Crystal record: Zn7Cu3 (C2)

Zn7Cu3 was built from Au7Cu3 (C2; itself made from Au by substitution) by replacing Au by Zn.

PBE: plane-wave DFT (GPAW), gave the structure
PET-OMat-S: machine-learned potential, relaxed for itself

Computing times, on virtual CPUs of a shared server
Method | k-points | One run
PBE (GPAW) | 8×8×5 | 3.4 min on 8 CPUs
PET-OMat-S | n/a | under 1 s on 1 CPU
One run is the wall time to compute the 10-atom cell from scratch, at fixed geometry with those k-points, plus any analysis of its bands, orbitals and charges, which differs between methods.

The density of states is a broadened average over interpolated bands, and can be 20% or more from the value at the Fermi level itself.

The crystal is monoclinic, C2 (No. 5), with a = 8.913 Å, b = 4.742 Å, c = 6.914 Å, β = 110.6°. Its sites are Cu 2a (0, 0.372, 0), 4c (0.099, 0.865, 0.198); Zn 4c (0.303, 0.540, 0.096), 4c (0.398, 0.034, 0.293), 4c (0.195, 0.363, 0.393), 2b (0, 0.024, 1/2).

Formation energy (eV/atom): PBE gives −0.065, PET-OMat-S gives −0.066
Volume per atom (Å³): PBE gives 13.68, PET-OMat-S gives 13.59
Bulk modulus (GPa): PET-OMat-S gives 99
Density of states at E_F (states/eV per atom): PBE gives 0.25

It has no band gap in PBE.

At 0 K, PET-OMat-S finds no imaginary vibration in a supercell of 80 atoms.